Relaxed structures from a DFT study of interstitial Cu in SnO2 (P42/mnm)

They can include metastable forms and reference structures, such as a clean host or a free molecule. Learned potentials proposed many of the starting structures, and made any amorphous part.

A periodic cell (CuO48Sn24, charge +1), relaxed in r2SCAN:
73
Lattice="9.5187 0 0 0 9.5187 0 0 0 9.6027" pbc="T T T"
O 8.059 3.306 0.02
O 6.215 6.241 0.012
O 3.831 0.94 1.591
O 8.59 0.867 1.577
Sn 7.131 2.251 1.561
Sn 2.377 2.37 1.583
O 0.939 3.841 1.58
O 5.603 3.775 1.61
O 3.819 5.694 1.583
O 8.716 5.795 1.587
Sn 2.378 7.17 1.58
Sn 7.141 7.299 1.553
O 0.927 8.605 1.59
O 5.686 8.682 1.578
Cu 7.151 4.815 2.261
Sn 0.012 0.008 3.198
Sn 4.742 0.015 3.2
O 1.441 1.472 3.19
O 6.211 1.464 3.198
O 3.24 3.312 3.203
O 8.128 3.255 3.179
Sn 0.146 4.754 3.222
Sn 4.611 4.793 3.23
O 1.516 6.232 3.203
O 6.116 6.31 3.197
O 3.315 8.07 3.189
O 8.065 8.074 3.194
O 8.593 5.672 4.75
O 3.832 0.929 4.794
O 8.583 0.929 4.788
Sn 2.371 2.356 4.812
Sn 7.132 2.39 4.798
O 0.951 3.84 4.833
O 5.68 3.871 4.754
O 3.8 5.7 4.841
Sn 2.385 7.188 4.813
Sn 7.142 7.155 4.798
O 0.921 8.614 4.793
O 5.694 8.622 4.791
Sn 4.769 0.014 6.394
Sn 9.506 0.014 6.393
O 1.446 1.462 6.404
O 6.205 1.489 6.394
O 3.324 3.296 6.388
O 8.054 3.331 6.382
Sn 4.772 4.755 6.399
Sn 9.502 4.79 6.394
O 1.433 6.247 6.39
O 6.221 6.214 6.382
O 3.311 8.082 6.402
O 8.069 8.058 6.393
O 3.824 0.938 7.98
O 8.598 0.945 7.993
Sn 2.382 2.399 7.986
Sn 7.152 2.405 7.985
O 0.922 3.846 7.977
O 5.7 3.862 8.007
O 3.837 5.694 7.984
O 8.582 5.678 8.005
Sn 2.38 7.146 7.986
Sn 7.123 7.141 7.982
O 0.932 8.606 7.978
O 5.678 8.604 7.992
O 8.072 8.095 9.547
Sn 0.032 0.004 9.57
Sn 4.725 0.023 9.57
O 1.455 1.472 9.585
O 6.197 1.459 9.554
O 3.299 3.314 9.594
Sn 0.025 4.758 9.577
Sn 4.739 4.78 9.583
O 1.47 6.222 9.587
O 3.304 8.073 9.587

A periodic cell (CuO48Sn24, charge +1), relaxed in r2SCAN:
73
Lattice="9.5187 0 0 0 9.5187 0 0 0 9.6027" pbc="T T T"
Cu 2.391 0.02 0
Sn 4.961 0.013 -0.001
Sn 9.341 0.029 0.001
O 6.294 1.5 0.001
O 1.357 1.598 0.002
O 3.334 3.326 0.001
O 8.104 3.314 0
Sn 0.01 4.775 0
Sn 4.778 4.788 0
O 1.452 6.236 -0.001
O 6.201 6.244 0
O 8.008 8.056 -0.001
O 3.857 0.946 1.567
O 8.567 0.939 1.632
Sn 7.16 2.439 1.619
Sn 2.415 2.474 1.628
O 0.959 3.899 1.612
O 5.706 3.872 1.601
O 3.822 5.658 1.612
O 8.597 5.685 1.6
Sn 2.367 7.087 1.627
Sn 7.144 7.115 1.619
O 0.916 8.605 1.57
O 5.736 8.617 1.629
Sn 0.024 0.011 3.205
Sn 4.76 0.03 3.203
O 1.47 1.481 3.174
O 6.206 1.495 3.197
O 3.34 3.318 3.231
O 8.091 3.317 3.213
Sn 0.001 4.784 3.216
Sn 4.783 4.778 3.216
O 1.443 6.242 3.23
O 6.212 6.243 3.214
O 3.313 8.078 3.174
O 8.095 8.064 3.196
O 3.811 0.922 4.801
O 8.61 0.93 4.802
Sn 2.368 2.385 4.802
Sn 7.152 2.382 4.801
O 0.935 3.851 4.801
O 5.719 3.861 4.801
O 3.846 5.708 4.802
O 8.582 5.698 4.802
Sn 2.412 7.175 4.801
Sn 7.153 7.179 4.802
O 0.97 8.636 4.801
O 5.691 8.628 4.801
Sn 0.024 0.012 6.399
Sn 4.76 0.031 6.398
O 1.47 1.482 6.431
O 6.208 1.494 6.406
O 3.34 3.318 6.372
O 8.091 3.316 6.39
Sn 0.001 4.784 6.387
Sn 4.784 4.777 6.387
O 1.443 6.242 6.373
O 6.212 6.242 6.388
O 3.313 8.079 6.428
O 8.097 8.063 6.408
O 8.566 0.938 7.973
O 3.865 0.953 8.034
Sn 7.16 2.438 7.984
Sn 2.417 2.474 7.977
O 0.961 3.901 7.99
O 5.706 3.87 8.003
O 3.824 5.66 7.991
O 8.597 5.684 8.003
Sn 2.368 7.087 7.975
Sn 7.144 7.114 7.983
O 0.924 8.612 8.036
O 5.735 8.616 7.972
O 3.426 7.961 9.601

A periodic cell (CuO96Sn48, charge +1), relaxed in r2SCAN:
145
Lattice="-9.5187 -9.5187 0 9.5187 -9.5187 0 0 -9.5187 9.6027" pbc="T T T"
O 1.351 -17.467 0.018
O -1.447 -15.74 0.002
O 3.308 -15.727 0.002
Sn -0.002 -14.276 0.002
O -3.312 -12.817 0.002
O 1.453 -12.827 0.005
O -6.11 -11.091 0.017
O -1.471 -10.962 0.001
O 3.307 -10.981 0.005
Sn 0.001 -9.514 0.003
Sn 4.759 -9.524 0.002
O 1.453 -8.058 0.005
O 6.23 -8.076 0.001
O -3.251 -8.034 -0.001
O -1.452 -6.203 0.005
O 3.307 -6.211 0.004
Sn -4.751 -4.756 0.004
Sn -0.008 -4.765 0.004
Sn 4.762 -4.764 0.001
O -3.307 -3.317 0.005
O 1.452 -3.312 0.002
Cu -7.137 -9.518 0.25
O -0.947 -18.12 1.619
Sn -2.39 -16.646 1.605
Sn 2.4 -16.553 1.644
O -3.831 -15.2 1.601
O 0.925 -15.169 1.615
O -5.683 -13.388 1.615
O -0.928 -13.357 1.601
O 3.829 -13.366 1.608
Sn -7.158 -12.004 1.644
Sn -2.369 -11.911 1.605
Sn 2.377 -11.901 1.603
Sn 7.121 -11.917 1.617
O -8.617 -10.476 1.584
O -3.811 -10.438 1.62
O 0.921 -10.446 1.6
O 5.685 -10.449 1.603
O -5.661 -8.564 1.583
O -0.925 -8.589 1.603
O 3.839 -8.592 1.599
Sn -2.361 -7.121 1.617
Sn 2.383 -7.138 1.603
O -3.837 -5.688 1.608
O 0.931 -5.673 1.608
O -0.922 -3.832 1.609
O -1.451 -20.495 3.2
Sn 0.009 -19.043 3.211
O -3.306 -17.581 3.201
O 1.473 -17.582 3.182
O -6.212 -15.738 3.207
O -1.453 -15.734 3.202
O 3.317 -15.714 3.242
Sn -4.748 -14.294 3.214
Sn -0.012 -14.263 3.215
Sn 4.771 -14.267 3.212
O -8.075 -12.844 3.242
O -3.305 -12.824 3.202
O 1.453 -12.819 3.207
O 6.216 -12.823 3.217
O -6.232 -10.975 3.182
O -1.452 -10.976 3.202
O 3.308 -10.974 3.198
Sn -4.768 -9.514 3.212
Sn -0.002 -9.519 3.198
Sn 4.761 -9.519 3.197
O -3.308 -8.062 3.2
O 1.451 -8.065 3.198
O -1.456 -6.216 3.218
Sn -0.012 -4.772 3.213
Sn -2.373 -21.408 4.81
Sn 2.391 -21.413 4.819
O -3.837 -19.961 4.805
O 0.938 -19.959 4.807
O -0.914 -18.114 4.802
O 3.822 -18.118 4.807
Sn -2.377 -16.668 4.8
Sn 2.368 -16.663 4.819
Sn 7.133 -16.668 4.81
O -3.828 -15.21 4.809
O 0.92 -15.206 4.801
O 5.688 -15.203 4.807
O -5.679 -13.351 4.801
O 8.59 -13.355 4.807
O -0.932 -13.347 4.809
O 3.841 -13.341 4.808
Sn -2.382 -11.889 4.8
Sn 2.387 -11.892 4.796
O -3.846 -10.444 4.802
O 0.931 -10.441 4.798
O -0.921 -8.597 4.805
O 3.828 -8.597 4.797
Sn 2.372 -7.147 4.796
O 0.919 -5.697 4.808
Sn 0.001 -23.798 6.4
O 1.457 -22.343 6.407
O -1.444 -20.497 6.408
O 3.307 -20.493 6.414
Sn -4.766 -19.028 6.393
Sn 0.003 -19.041 6.41
Sn 4.756 -19.036 6.41
O -3.3 -17.581 6.409
O 1.452 -17.583 6.414
O 6.204 -17.579 6.407
O -6.207 -15.731 6.387
O -1.448 -15.729 6.39
O 3.303 -15.733 6.406
O 8.062 -15.733 6.405
Sn -4.758 -14.278 6.401
Sn -0.002 -14.279 6.401
Sn 4.759 -14.279 6.4
O -3.311 -12.827 6.391
O 1.447 -12.827 6.386
O 6.217 -12.824 6.405
O -1.46 -10.976 6.409
O 3.29 -10.965 6.42
Sn 0.006 -9.529 6.393
O 1.468 -8.074 6.42
O 0.93 -24.712 8.003
O -0.921 -22.881 8.005
O 3.833 -22.881 8.005
Sn -2.363 -21.436 8.001
Sn 2.378 -21.422 8.011
O -3.806 -19.969 7.975
O 0.924 -19.966 8.01
O 5.681 -19.969 8.003
O -5.664 -18.107 8.027
O -0.921 -18.107 8.004
O 3.836 -18.111 8.009
O 8.566 -18.108 7.975
Sn 2.382 -16.655 8.011
Sn -7.123 -16.613 7.982
Sn -2.354 -16.634 7.989
Sn 7.123 -16.64 8.001
O -3.833 -15.205 8.003
O 0.926 -15.195 8.005
O 5.681 -15.195 8.004
O -0.926 -13.353 8.004
O 3.829 -13.365 8.003
Sn -2.405 -11.922 7.989
Sn 2.363 -11.945 7.982
O 0.903 -10.452 8.026
O 8.01 -20.523 9.602
Sn -4.579 -19.036 9.59
Sn 9.341 -19.042 9.589

A periodic cell (CuO96Sn48, charge +2, atomic moments summing to 0.9 μB), relaxed in r2SCAN:
145
Lattice="-9.5187 -9.5187 0 9.5187 -9.5187 0 0 -9.5187 9.6027" pbc="T T T"
O 1.356 -17.497 0.003
O -1.442 -15.749 0
Sn -0.006 -14.272 0
O -3.317 -12.807 0
O 1.451 -12.829 0
O -6.115 -11.059 0.003
O -1.483 -10.955 -0.001
O 3.307 -10.983 0
O 8.013 -11.016 -0.001
Cu -7.14 -9.519 0.017
Sn 0.001 -9.511 0
Sn 4.758 -9.526 0
Sn 9.261 -9.49 0
O 1.452 -8.053 0
O 6.242 -8.082 -0.001
O -3.254 -8.021 -0.001
O -6.213 -6.216 0
O -1.453 -6.2 0
O 3.308 -6.208 0
Sn -4.752 -4.752 0
Sn -0.008 -4.767 0
Sn 4.766 -4.765 0
O -3.306 -3.318 0
O 1.454 -3.303 0
O -8.526 -10.378 1.496
O -5.754 -8.661 1.494
O -0.957 -18.107 1.641
Sn -2.404 -16.632 1.609
Sn 2.395 -16.557 1.64
O -3.835 -15.189 1.601
O 0.919 -15.183 1.605
O -5.679 -13.372 1.605
O -0.925 -13.366 1.6
O 3.827 -13.368 1.604
Sn -7.155 -11.999 1.64
Sn -2.355 -11.924 1.609
Sn 2.374 -11.901 1.596
Sn 7.112 -11.926 1.617
O -3.802 -10.448 1.641
O 0.919 -10.445 1.597
O 5.687 -10.449 1.602
O -0.928 -8.588 1.602
O 3.84 -8.592 1.597
Sn -2.352 -7.111 1.617
Sn 2.385 -7.136 1.596
O -3.838 -5.688 1.601
O 0.931 -5.669 1.604
O -0.921 -3.83 1.601
O -1.423 -20.496 3.178
Sn 0.025 -19.036 3.206
O -3.319 -17.578 3.199
O 1.476 -17.578 3.178
O -6.21 -15.732 3.2
O -1.46 -15.735 3.205
O 3.332 -15.736 3.226
Sn -4.748 -14.284 3.214
Sn -0.012 -14.272 3.214
Sn 4.773 -14.267 3.206
O -8.092 -12.821 3.227
O -3.3 -12.82 3.205
O 1.451 -12.823 3.2
O 6.217 -12.819 3.219
O -6.236 -10.978 3.178
O -1.441 -10.977 3.199
O 3.306 -10.976 3.193
Sn -4.785 -9.52 3.206
Sn 0.003 -9.516 3.196
Sn 4.756 -9.521 3.196
O -3.337 -8.06 3.177
O 1.453 -8.061 3.193
O -1.458 -6.219 3.22
Sn -0.014 -4.77 3.207
Sn -2.367 -21.397 4.803
Sn 2.386 -21.416 4.818
O -3.84 -19.958 4.806
O 0.942 -19.953 4.796
O -0.919 -18.116 4.796
O 3.817 -18.122 4.795
Sn -2.392 -16.678 4.8
Sn 2.372 -16.659 4.818
O -3.83 -15.207 4.806
O 0.923 -15.206 4.799
O 5.689 -15.207 4.797
O -5.683 -13.349 4.799
O -0.93 -13.348 4.806
O 3.836 -13.349 4.803
O 8.589 -13.349 4.797
Sn -2.367 -11.877 4.8
Sn 2.386 -11.897 4.785
O -3.841 -10.44 4.796
O 0.941 -10.434 4.807
O -0.919 -8.598 4.807
O 3.818 -8.603 4.806
Sn -2.393 -7.16 4.803
Sn 2.373 -7.14 4.784
O 0.923 -5.689 4.803
Sn -0.011 -23.792 6.389
O 1.451 -22.343 6.403
O -1.441 -20.496 6.403
O 3.305 -20.494 6.409
Sn -4.785 -19.038 6.396
Sn 0.003 -19.035 6.406
Sn 4.756 -19.04 6.406
O -3.336 -17.579 6.425
O 1.453 -17.58 6.409
O 6.199 -17.579 6.403
O -6.187 -15.737 6.377
O -1.457 -15.736 6.382
O 3.308 -15.732 6.402
O 8.058 -15.735 6.396
Sn -4.747 -14.268 6.396
Sn -0.013 -14.287 6.396
Sn 4.769 -14.283 6.389
O -3.302 -12.819 6.383
O 1.427 -12.818 6.378
O 6.219 -12.821 6.397
O -1.423 -10.977 6.425
O 3.283 -10.977 6.424
Sn 0.026 -9.518 6.397
O 1.476 -8.06 6.424
O 0.92 -24.705 7.998
O -0.924 -22.886 8.002
O 3.828 -22.886 7.999
Sn -2.355 -21.443 7.993
Sn 2.374 -21.419 8.007
O -3.803 -19.97 7.96
O 0.919 -19.964 8.005
O 5.687 -19.968 8
O -0.928 -18.106 8
O 3.84 -18.111 8.005
O 8.562 -18.106 7.961
Sn 2.385 -16.655 8.007
Sn -7.124 -16.562 7.964
Sn -2.352 -16.629 7.985
Sn 7.114 -16.632 7.993
O -3.838 -15.206 8.001
O 0.931 -15.188 7.999
O 5.683 -15.189 8.001
O 3.84 -13.37 7.998
O -0.922 -13.349 8.002
Sn 2.365 -11.994 7.964
Sn -2.408 -11.926 7.985
O -5.753 -18.18 8.107
O 0.996 -10.373 8.11
Sn -4.502 -19.065 9.601

A periodic cell (CuO96Sn48, charge +1), relaxed in r2SCAN:
145
Lattice="-9.5187 -9.5187 0 9.5187 -9.5187 0 0 -9.5187 9.6027" pbc="T T T"
Sn -4.568 -9.517 0.001
Sn 9.328 -9.521 -0.001
O -3.246 -8.031 -0.001
O -0.953 -18.113 1.624
Sn -2.395 -16.641 1.602
Sn 2.399 -16.59 1.63
O -3.835 -15.196 1.597
O 0.929 -15.185 1.605
O -5.687 -13.373 1.605
O -0.923 -13.362 1.597
O 3.832 -13.365 1.601
Sn -7.156 -11.969 1.631
Sn -2.363 -11.916 1.603
Sn 2.378 -11.903 1.595
Sn 7.115 -11.923 1.615
O -8.611 -10.456 1.571
O 5.683 -10.45 1.6
O -3.804 -10.444 1.625
O 0.924 -10.447 1.595
O -5.663 -8.581 1.573
O -0.921 -8.589 1.6
O 3.838 -8.592 1.594
Sn -2.354 -7.116 1.615
Sn 2.383 -7.136 1.595
O -3.833 -5.688 1.602
O 0.93 -5.674 1.601
O -0.924 -3.833 1.602
O -1.454 -20.496 3.194
Sn 0.01 -19.047 3.208
O -3.311 -17.579 3.196
O 1.471 -17.588 3.182
O -6.213 -15.735 3.199
O -1.455 -15.733 3.198
O 3.315 -15.726 3.226
Sn -4.754 -14.285 3.207
Sn -0.003 -14.273 3.207
Sn 4.766 -14.275 3.205
O -8.073 -12.832 3.226
O -3.303 -12.824 3.198
O 1.456 -12.823 3.199
O 6.211 -12.827 3.214
O -6.228 -10.97 3.182
O -1.446 -10.979 3.197
O 3.309 -10.975 3.19
Sn -4.767 -9.511 3.208
Sn 0.002 -9.521 3.194
Sn 4.759 -9.518 3.194
O -3.302 -8.062 3.195
O 1.452 -8.065 3.191
O -1.45 -6.213 3.215
Sn -0.005 -4.765 3.206
Sn -2.378 -21.408 4.805
Sn 2.39 -21.411 4.812
O 0.935 -19.96 4.805
O -0.917 -18.116 4.798
O 3.826 -18.117 4.805
Sn -2.381 -16.669 4.794
Sn 2.371 -16.665 4.811
O -3.829 -15.206 4.8
O 0.921 -15.211 4.796
O 5.69 -15.208 4.798
O -0.929 -13.351 4.8
O 8.59 -13.351 4.799
O -5.678 -13.346 4.796
O 3.841 -13.348 4.803
Sn -2.376 -11.889 4.795
Sn 2.391 -11.893 4.787
O -3.84 -10.442 4.798
O 0.937 -10.441 4.796
O 5.678 -10.442 4.801
O -0.916 -8.597 4.802
O 3.825 -8.599 4.795
Sn -2.38 -7.15 4.805
Sn 2.371 -7.146 4.787
O 0.921 -5.692 4.803
Sn -0.005 -23.789 6.392
O 1.456 -22.341 6.4
O -1.447 -20.497 6.403
O 3.309 -20.493 6.408
Sn -4.767 -19.03 6.391
Sn 0.001 -19.039 6.407
Sn 4.76 -19.038 6.406
O -3.304 -17.58 6.405
O 1.453 -17.583 6.408
O 6.208 -17.58 6.402
O -6.203 -15.723 6.37
O -1.451 -15.732 6.385
O 3.306 -15.736 6.4
O 8.064 -15.733 6.401
Sn -4.751 -14.273 6.393
Sn -0.006 -14.285 6.393
Sn 4.767 -14.287 6.392
O -3.306 -12.825 6.385
O 1.445 -12.835 6.37
O 6.216 -12.824 6.401
O -1.454 -10.977 6.405
O 3.29 -10.971 6.418
Sn 0.01 -9.528 6.391
O 1.471 -8.069 6.418
O 0.928 -24.701 7.993
O -0.924 -22.88 8.002
O 3.831 -22.884 7.998
Sn -2.364 -21.434 7.998
Sn 2.378 -21.421 8.004
O -3.805 -19.961 7.977
O 0.923 -19.966 8.005
O 5.684 -19.969 8
O -5.662 -18.096 8.025
O -0.922 -18.107 8
O 3.838 -18.111 8.005
O 8.566 -18.115 7.976
Sn 2.383 -16.655 8.004
Sn -7.12 -16.581 7.965
Sn -2.355 -16.636 7.985
Sn 7.125 -16.642 7.997
O -3.834 -15.207 7.997
O 0.93 -15.192 7.998
O 5.685 -15.197 8.002
O -0.923 -13.351 7.997
O 3.833 -13.377 7.992
Sn 2.362 -11.978 7.965
Sn -2.403 -11.922 7.986
O 0.904 -10.462 8.026
O 1.348 -26.987 9.597
O -1.446 -25.26 9.601
Sn 0 -23.796 9.601
O -3.311 -22.335 9.602
O 1.454 -22.348 9.601
O -6.102 -20.612 9.598
O -1.469 -20.482 9.602
O 3.308 -20.5 9.601
O 8.007 -20.526 9.601
Cu -7.139 -19.042 9.566
Sn 0.003 -19.033 9.601
Sn 4.759 -19.043 9.601
O 1.454 -17.576 9.601
O 6.231 -17.595 9.601
O -6.211 -15.73 9.6
O -1.45 -15.72 9.601
O 3.307 -15.729 9.601
Sn -4.752 -14.277 9.601
Sn -0.006 -14.282 9.601
Sn 4.761 -14.28 9.601
O -3.307 -12.838 9.601
O 1.454 -12.828 9.601

A periodic cell (CuO96Sn48, charge +2, atomic moments summing to 1 μB), relaxed in r2SCAN:
145
Lattice="-9.5187 -9.5187 0 9.5187 -9.5187 0 0 -9.5187 9.6027" pbc="T T T"
Sn -0.027 -19.006 0.021
O -1.458 -15.73 0.007
Sn 0.027 -14.307 0.021
O 1.451 -12.828 0.007
O -1.422 -10.972 0.048
O 3.298 -10.971 0.001
O 8.069 -10.967 0.007
Sn 0.023 -9.496 0.016
Sn 4.755 -9.516 0.002
Sn -4.778 -9.411 0.046
O -8.059 -8.065 0.007
O 1.453 -8.051 0.002
O -3.297 -8.041 0.013
O 6.205 -8.046 0.011
O -6.203 -6.232 0.01
O -1.451 -6.227 0.003
O 3.298 -6.236 0.013
Sn 4.779 -4.865 0.046
Sn -4.753 -4.761 0.002
Sn -0.021 -4.781 0.016
O -3.297 -3.306 0.001
O 1.424 -3.306 0.048
O -0.921 -18.117 1.625
Sn -2.366 -16.669 1.613
Sn 2.367 -16.644 1.613
O -3.803 -15.198 1.637
O 0.922 -15.196 1.625
O -5.66 -13.36 1.583
O -0.959 -13.36 1.584
O 3.833 -13.356 1.597
Sn -7.112 -11.901 1.613
Sn -2.405 -11.895 1.613
Sn 2.385 -11.901 1.601
Sn 7.136 -11.895 1.601
O -8.559 -10.436 1.584
O -3.857 -10.436 1.583
O 0.941 -10.44 1.606
O 5.687 -10.441 1.597
O -5.714 -8.597 1.638
O -0.921 -8.596 1.61
O 3.829 -8.594 1.604
Sn -2.363 -7.13 1.619
Sn 2.365 -7.148 1.618
O -3.827 -5.684 1.604
O 0.923 -5.681 1.61
O -0.939 -3.838 1.606
O -1.455 -20.497 3.208
Sn 0.014 -19.055 3.209
O -3.303 -17.587 3.211
O 1.45 -17.584 3.201
O -6.213 -15.731 3.201
O -1.449 -15.73 3.202
O 3.304 -15.727 3.211
Sn -4.765 -14.275 3.226
Sn -0.013 -14.258 3.21
Sn 4.754 -14.274 3.188
O -8.059 -12.818 3.205
O -3.323 -12.811 3.202
O 1.457 -12.817 3.208
O 6.199 -12.813 3.208
O -6.195 -10.985 3.203
O -1.459 -10.978 3.204
O 3.322 -10.983 3.209
Sn -4.752 -9.521 3.227
Sn 0.012 -9.537 3.203
Sn 4.766 -9.522 3.188
O -3.304 -8.065 3.202
O 1.45 -8.068 3.213
O -1.448 -6.21 3.213
Sn -0.01 -4.74 3.203
Sn 2.386 -21.419 4.813
O -3.856 -19.959 4.827
O 0.944 -19.957 4.806
O -0.919 -18.114 4.803
O 3.829 -18.11 4.81
Sn -2.366 -16.652 4.795
Sn 2.368 -16.662 4.795
O -3.828 -15.204 4.81
O 0.92 -15.2 4.803
O 5.713 -15.195 4.781
O -5.685 -13.355 4.816
O -0.942 -13.357 4.806
O 3.858 -13.355 4.827
O 8.565 -13.36 4.829
Sn -2.385 -11.896 4.812
Sn 2.406 -11.897 4.798
Sn 7.115 -11.899 4.798
O -3.832 -10.44 4.816
O 0.956 -10.435 4.829
O -0.923 -8.598 4.787
O 3.807 -8.601 4.781
Sn -2.369 -7.148 4.802
Sn 2.371 -7.13 4.801
O 0.926 -5.68 4.787
Sn 0.031 -23.829 6.391
O 1.452 -22.348 6.406
O -1.422 -20.484 6.359
O 3.3 -20.489 6.413
Sn 0.025 -19.013 6.396
Sn 4.755 -19.034 6.412
Sn -4.776 -18.948 6.371
O -3.298 -17.567 6.403
O 1.454 -17.567 6.409
O 6.206 -17.567 6.403
O -6.205 -15.748 6.403
O -1.453 -15.747 6.41
O 3.3 -15.747 6.402
O 8.063 -15.732 6.406
Sn 4.778 -14.367 6.371
Sn -4.753 -14.28 6.412
Sn -0.023 -14.301 6.396
O -3.298 -12.825 6.413
O 1.423 -12.829 6.36
O -1.451 -10.967 6.406
Sn -0.029 -9.486 6.391
O 1.458 -8.064 6.406
O 6.152 -12.753 6.508
O 3.369 -11.043 6.509
O 0.929 -24.736 8.009
O -0.873 -22.92 8.006
O 3.832 -22.884 8.009
Sn -2.118 -21.386 8.002
Sn 2.382 -21.424 8.008
O 0.893 -19.983 8.007
O 5.688 -19.95 8.008
O -3.735 -19.877 8.015
O -5.684 -18.113 8.007
O -0.939 -18.134 8.008
O 3.831 -18.105 8.008
O 8.591 -18.097 8.009
Sn -2.372 -16.654 8.008
Sn 2.374 -16.661 8.007
Sn 7.144 -16.665 8.008
Sn -7.143 -16.65 8.007
O -3.829 -15.209 8.008
O 0.94 -15.181 8.008
O 5.685 -15.202 8.007
O 3.737 -13.437 8.015
O -0.891 -13.331 8.007
Sn -2.38 -11.891 8.007
Sn 2.12 -11.927 8.003
O 0.875 -10.394 8.007
Cu -4.758 -21.417 8.058
O -3.373 -22.275 9.503
O -6.145 -20.557 9.504

A periodic cell (CuO48Sn24, charge +3, net moment 2 μB), relaxed in HSE06:
73
Lattice="9.5187 0 0 0 9.5187 0 0 0 9.6027" pbc="T T T"
Cu 2.392 0.02 0
Sn 9.228 0.092 0
O 6.309 1.487 0
O 1.361 1.573 0
O 3.325 3.321 0
O 8.11 3.28 0
Sn 4.795 4.784 0
Sn 9.507 4.772 0
O 1.456 6.237 0
O 6.192 6.278 0
O 3.421 7.985 0
O 7.994 8.072 0
Sn 5.074 9.466 0
O 3.688 0.805 1.406
O 1.098 8.754 1.404
Sn 2.396 2.531 1.633
Sn 7.145 2.461 1.63
O 0.941 3.913 1.612
O 5.709 3.888 1.597
O 3.843 5.647 1.611
O 8.593 5.672 1.596
Sn 2.386 7.028 1.633
Sn 7.156 7.101 1.63
O 8.562 0.945 1.659
O 5.739 8.614 1.658
Sn 0.046 0.052 3.212
O 1.488 1.501 3.168
O 6.132 1.499 3.166
O 3.379 3.286 3.215
O 8.068 3.295 3.228
Sn 4.806 4.788 3.223
Sn 9.497 4.77 3.223
O 1.404 6.273 3.213
O 6.235 6.264 3.229
O 3.296 8.057 3.17
O 8.172 8.06 3.165
Sn 4.738 9.508 3.21
O 3.798 0.888 4.802
O 8.587 0.922 4.802
Sn 2.392 2.401 4.802
Sn 7.103 2.356 4.802
O 0.956 3.868 4.802
O 5.711 3.861 4.801
O 3.828 5.69 4.801
O 8.591 5.697 4.802
Sn 2.39 7.155 4.801
Sn 7.2 7.205 4.801
O 5.714 8.637 4.801
O 0.986 8.67 4.801
Sn 0.047 0.052 6.391
O 1.488 1.501 6.434
O 6.131 1.5 6.438
O 3.379 3.285 6.388
O 8.068 3.295 6.375
Sn 4.807 4.787 6.38
Sn 9.497 4.77 6.38
O 1.405 6.272 6.39
O 6.235 6.264 6.374
O 3.295 8.057 6.433
O 8.171 8.06 6.438
Sn 4.738 9.508 6.393
O 8.562 0.945 7.944
O 5.74 8.615 7.945
Sn 2.396 2.53 7.97
Sn 7.145 2.461 7.974
O 0.941 3.912 7.992
O 5.709 3.888 8.007
O 3.843 5.646 7.991
O 8.593 5.672 8.006
Sn 2.387 7.027 7.97
Sn 7.156 7.1 7.973
O 3.685 0.805 8.199
O 1.096 8.754 8.198

A periodic cell (CuO48Sn24, charge +2, net moment 1 μB), relaxed in HSE06:
73
Lattice="9.5187 0 0 0 9.5187 0 0 0 9.6027" pbc="T T T"
Sn 9.253 0.038 0.009
O 1.367 1.543 0.013
O 6.305 1.471 0.009
O 3.308 3.307 0.009
O 8.087 3.284 0.01
Sn 4.769 4.766 0.009
Sn 9.509 4.75 0.009
O 1.452 6.211 0.009
O 6.191 6.233 0.01
O 3.393 7.974 0.012
O 7.974 8.046 0.009
Cu 2.38 9.518 0.024
Sn 5.025 9.479 0.007
O 3.768 0.85 1.495
O 0.987 8.664 1.499
Sn 7.141 2.432 1.636
Sn 2.398 2.484 1.644
O 0.932 3.88 1.623
O 5.687 3.855 1.606
O 3.827 5.637 1.623
O 8.592 5.663 1.606
Sn 2.361 7.033 1.644
Sn 7.138 7.086 1.636
O 8.556 0.927 1.655
O 5.722 8.591 1.653
Sn 0.031 0.003 3.211
O 1.474 1.47 3.182
O 6.16 1.476 3.189
O 3.345 3.284 3.232
O 8.06 3.29 3.231
Sn 4.785 4.761 3.23
Sn 9.493 4.756 3.23
O 1.415 6.232 3.233
O 6.218 6.228 3.231
O 3.286 8.047 3.182
O 8.118 8.041 3.19
Sn 4.729 9.513 3.21
O 3.799 0.89 4.81
O 8.594 0.903 4.811
Sn 7.114 2.342 4.811
Sn 2.37 2.373 4.811
O 0.931 3.838 4.811
O 5.697 3.836 4.811
O 3.829 5.679 4.811
O 8.581 5.681 4.812
Sn 2.389 7.144 4.811
Sn 7.164 7.175 4.811
O 0.961 8.627 4.811
O 5.684 8.614 4.81
Sn 0.031 0.004 6.411
O 1.474 1.469 6.438
O 6.162 1.475 6.432
O 3.343 3.285 6.391
O 8.06 3.29 6.389
Sn 4.783 4.761 6.392
Sn 9.496 4.755 6.393
O 1.417 6.232 6.392
O 6.219 6.227 6.389
O 3.286 8.048 6.438
O 8.118 8.041 6.433
Sn 4.729 9.514 6.41
O 8.558 0.929 7.967
Sn 7.141 2.433 7.985
Sn 2.398 2.478 7.979
O 0.931 3.874 8
O 5.687 3.856 8.016
O 3.83 5.643 8
O 8.591 5.661 8.015
Sn 2.363 7.039 7.98
Sn 7.137 7.084 7.985
O 5.721 8.587 7.966
O 3.773 0.852 8.122
O 0.991 8.669 8.126
